Relaxed structures: CaAg2Cu9

One point defect at a time was put into CaAg2Cu9: Cu vacancy (site 3 of 3); Ag vacancy; O interstitial. The perfect cell has 36 atoms. Its lattice was held, and the atoms relaxed.

CaAg2Cu9 (C2/m), relaxed in r2SCAN:
{"group": "C2/m", "cell": {"a": 8.572, "b": 4.949, "c": 8.425, "beta": 109.83}, "sites": [["Ag", "4i", 0.1458, 0, 0.4373], ["Ca", "2a", 0, 0, 0], ["Cu", "2d", 0, 0.5, 0.5], ["Cu", "4i", 0.0865, 0.5, 0.2547], ["Cu", "4i", 0.1666, 0.5, 0.9989], ["Cu", "8j", 0.1659, 0.2476, 0.7453]]}

CaAg2Cu9 (C2/m), relaxed in PBEsol:
{"group": "C2/m", "cell": {"a": 8.511, "b": 4.914, "c": 8.379, "beta": 109.79}, "sites": [["Ag", "4i", 0.1457, 0, 0.4369], ["Ca", "2a", 0, 0, 0], ["Cu", "2d", 0, 0.5, 0.5], ["Cu", "4i", 0.0869, 0.5, 0.2553], ["Cu", "4i", 0.1665, 0.5, 0.9987], ["Cu", "8j", 0.1657, 0.2473, 0.7447]]}

A neutral Cu vacancy (site 3 of 3) in CaAg2Cu9 (C2/m), 36-atom cell, relaxed in r2SCAN:
35
Lattice="-2.4746 1.4287 7.9255 -7.4239 -4.2862 0 7.4239 -4.2862 0" pbc="T T T"
Cu -4.951 -5.709 0.002
Cu -0.012 -5.708 0.01
Cu -2.481 -1.431 0.002
Cu -3.7 -6.433 2.004
Cu -1.255 -6.434 2.043
Cu 1.225 -6.422 2.041
Cu -4.97 -4.265 2.015
Cu -0.005 -4.268 2.043
Cu 4.95 -4.274 2.018
Cu -1.228 -2.152 2.004
Cu -3.741 -2.136 2.015
Cu 1.227 -2.15 2.018
Ag -7.427 -4.27 3.469
Ag -2.473 -4.287 3.469
Ag 2.459 -4.291 3.469
Cu -4.92 -5.708 3.959
Cu -0.1 -5.657 4.036
Cu -2.466 -1.458 3.959
Ag -4.948 -2.858 4.461
Ag 4.946 -2.868 4.461
Ag 0.008 -2.849 4.461
Cu -3.655 -4.999 5.902
Cu 1.242 -5.005 5.909
Cu -7.418 -2.86 5.909
Cu -2.447 -2.907 5.902
Cu 2.483 -2.877 5.897
Cu -3.708 -0.71 5.902
Cu -1.216 -0.711 5.897
Cu 1.235 -0.72 5.902
Cu -4.918 -5.712 7.909
Cu -0.005 -5.712 7.903
Ca -4.95 -2.857 7.907
Ca 0.009 -2.859 7.919
Cu -2.461 -1.458 7.909
Ca -2.469 1.421 7.919

A neutral Cu vacancy (site 3 of 3) in CaAg2Cu9 (C2/m), 36-atom cell, relaxed in PBEsol:
35
Lattice="-2.457 1.4185 7.8835 -7.371 -4.2556 0 7.371 -4.2556 0" pbc="T T T"
Cu -4.914 -5.665 0.001
Cu 0.005 -5.677 0.011
Ca 2.472 -4.25 0
Cu -2.465 -1.423 0.001
Ca 0.003 -0.016 0
Cu -3.673 -6.387 1.994
Cu -1.247 -6.388 2.034
Cu -4.937 -4.231 2.007
Cu -0.005 -4.237 2.034
Cu 4.914 -4.243 2.011
Cu -3.718 -2.12 2.007
Cu -1.219 -2.137 1.994
Cu 1.217 -2.134 2.011
Cu 1.214 -6.375 2.057
Ag -2.466 -4.251 3.437
Ag 2.44 -4.261 3.45
Ag -7.374 -4.238 3.45
Cu -4.883 -5.665 3.938
Cu -2.449 -1.45 3.938
Cu -0.136 -5.596 4.027
Ag 4.907 -2.856 4.436
Ag -4.914 -2.837 4.447
Ag 0.013 -2.822 4.436
Cu -6.136 -4.959 5.867
Cu -3.602 -4.979 5.862
Cu 1.224 -4.962 5.873
Cu -2.403 -2.902 5.862
Cu 2.468 -2.86 5.86
Cu -7.376 -2.835 5.873
Cu -3.687 -0.718 5.867
Cu -1.204 -0.707 5.86
Cu -4.876 -5.67 7.862
Cu -0.023 -5.661 7.859
Ca -4.914 -2.837 7.861
Cu -2.441 -1.453 7.862

A neutral Ag vacancy in CaAg2Cu9 (C2/m), 36-atom cell, relaxed in r2SCAN:
35
Lattice="-2.4746 1.4287 7.9255 -7.4239 -4.2862 0 7.4239 -4.2862 0" pbc="T T T"
Cu -0.001 -5.72 0.011
Cu -2.471 -1.426 0.011
Cu 2.467 -1.424 0.009
Ca 0.002 -0.001 0.018
Cu -1.259 -6.414 2.018
Cu 1.262 -6.413 2.017
Cu -4.921 -4.275 2.013
Cu 0.002 -4.272 2.03
Cu 4.925 -4.275 2.018
Cu -3.723 -2.152 2.03
Cu -1.239 -2.172 2.017
Cu 1.242 -2.173 2.013
Cu 3.725 -2.151 2.027
Ag -2.475 -4.287 3.483
Ag 2.475 -4.286 3.483
Cu 0.001 -5.716 3.963
Cu -2.473 -1.429 3.963
Cu 2.47 -1.426 3.961
Ag -5.002 -2.888 4.444
Ag 5.002 -2.888 4.446
Ag 0 -2.797 4.444
Cu -3.712 -4.981 5.904
Cu -1.256 -5.009 5.905
Cu 1.254 -5.007 5.909
Cu -7.425 -2.876 5.904
Cu -2.461 -2.869 5.909
Cu 2.458 -2.868 5.904
Cu -3.714 -0.693 5.905
Cu -1.222 -0.704 5.904
Cu 1.22 -0.704 5.91
Cu -0.003 -5.708 7.921
Ca -4.952 -2.859 7.909
Ca 0 -2.854 7.909
Cu -2.482 -1.43 7.921
Cu 2.489 -1.437 7.923

A neutral Ag vacancy in CaAg2Cu9 (C2/m), 36-atom cell, relaxed in PBEsol:
35
Lattice="-2.457 1.4185 7.8835 -7.371 -4.2556 0 7.371 -4.2556 0" pbc="T T T"
Cu -0.001 -5.679 0.013
Cu -2.454 -1.416 0.013
Cu 2.449 -1.414 0.01
Ca 0.002 -0.001 0.007
Cu -1.251 -6.37 2.013
Cu 1.253 -6.37 2.011
Cu -4.888 -4.243 2.008
Cu 0.002 -4.24 2.024
Cu 4.891 -4.243 2.013
Cu -1.228 -2.156 2.011
Cu 1.23 -2.157 2.008
Cu -3.698 -2.137 2.024
Cu 3.7 -2.136 2.021
Ag -2.457 -4.256 3.461
Ag 2.457 -4.256 3.461
Cu 0.002 -5.674 3.942
Cu -2.456 -1.42 3.942
Cu 2.453 -1.416 3.94
Ag -4.958 -2.863 4.426
Ag 4.958 -2.863 4.427
Ag 0 -2.786 4.426
Cu -1.248 -4.972 5.869
Cu 1.246 -4.97 5.873
Cu -3.683 -4.945 5.868
Cu -7.372 -2.856 5.867
Cu -2.444 -2.85 5.873
Cu 2.441 -2.849 5.868
Cu -3.689 -0.689 5.869
Cu -1.212 -0.699 5.867
Cu 1.211 -0.699 5.873
Cu -0.002 -5.668 7.878
Ca -4.916 -2.839 7.869
Ca 0 -2.834 7.869
Cu -2.463 -1.419 7.878
Cu 2.47 -1.426 7.879

A neutral O interstitial in CaAg2Cu9 (C2/m), 36-atom cell, relaxed in r2SCAN:
37
Lattice="-2.4746 1.4287 7.9255 -7.4239 -4.2862 0 7.4239 -4.2862 0" pbc="T T T"
Ca -2.486 -4.295 0.032
Ca 2.474 -4.266 0.009
Cu 2.467 -1.434 0.018
O -6.985 -3.575 1.722
Cu -1.206 -6.501 1.991
Cu -3.667 -6.367 2.019
Cu 1.367 -6.198 2.03
Cu -5.025 -4.257 2.003
Cu 4.871 -4.273 2.013
Cu -0.057 -4.241 2.028
Cu -3.681 -2.177 2.019
Cu 1.246 -2.203 2.017
Cu -1.228 -2.132 2.004
Ag -2.509 -4.3 3.447
Ag 2.472 -4.274 3.472
Ag -0.09 -0.135 3.689
Cu -0.05 -5.672 3.973
Cu -2.488 -1.442 3.967
Cu 2.462 -1.429 3.961
Ag 4.933 -2.853 4.44
Ag -4.954 -2.859 4.49
Ag -0.024 -2.896 4.481
Cu -3.724 -4.986 5.912
Cu -1.27 -4.995 5.92
Cu 1.24 -4.999 5.892
Cu -7.427 -2.868 5.918
Cu -2.491 -2.881 5.899
Cu 2.447 -2.879 5.887
Cu -3.751 -0.73 5.897
Cu -1.238 -0.738 5.933
Cu 1.224 -0.709 5.929
Ca 4.91 -2.893 7.704
Cu 0.045 -5.684 7.898
Cu 2.444 -4.294 7.924
Cu -2.487 -4.231 7.919
Cu -2.483 -1.445 7.914
Cu 2.447 -1.441 7.912

A neutral O interstitial in CaAg2Cu9 (C2/m), 36-atom cell, relaxed in PBEsol:
37
Lattice="-2.457 1.4185 7.8835 -7.371 -4.2556 0 7.371 -4.2556 0" pbc="T T T"
Cu 4.884 -5.681 0.001
Ca -2.468 -4.264 0.028
Ca 2.457 -4.236 0.007
Cu 2.447 -1.421 0.023
O -6.957 -3.548 1.7
Cu -1.199 -6.457 1.987
Cu -3.641 -6.321 2.015
Cu 1.361 -6.155 2.025
Cu -4.992 -4.222 2.002
Cu -0.064 -4.211 2.027
Cu 4.836 -4.242 2.008
Cu -3.651 -2.171 2.015
Cu 1.235 -2.186 2.013
Cu -1.213 -2.108 1.999
Ag -2.487 -4.269 3.43
Ag 2.456 -4.239 3.454
Ag -0.08 -0.125 3.66
Cu -2.468 -1.431 3.947
Cu 2.442 -1.414 3.941
Cu -0.045 -5.643 3.952
Ag 4.899 -2.834 4.416
Ag -0.023 -2.873 4.46
Ag -4.92 -2.839 4.464
Cu -3.695 -4.95 5.876
Cu -1.261 -4.959 5.882
Cu 1.232 -4.964 5.858
Cu -2.473 -2.862 5.865
Cu 2.43 -2.859 5.852
Cu -7.373 -2.85 5.884
Cu -3.724 -0.724 5.861
Cu -1.227 -0.732 5.897
Cu 1.213 -0.705 5.897
Ca 4.874 -2.874 7.641
Cu 0.037 -5.646 7.86
Cu -2.467 -4.207 7.882
Cu -2.465 -1.436 7.872
Cu 2.432 -1.431 7.871
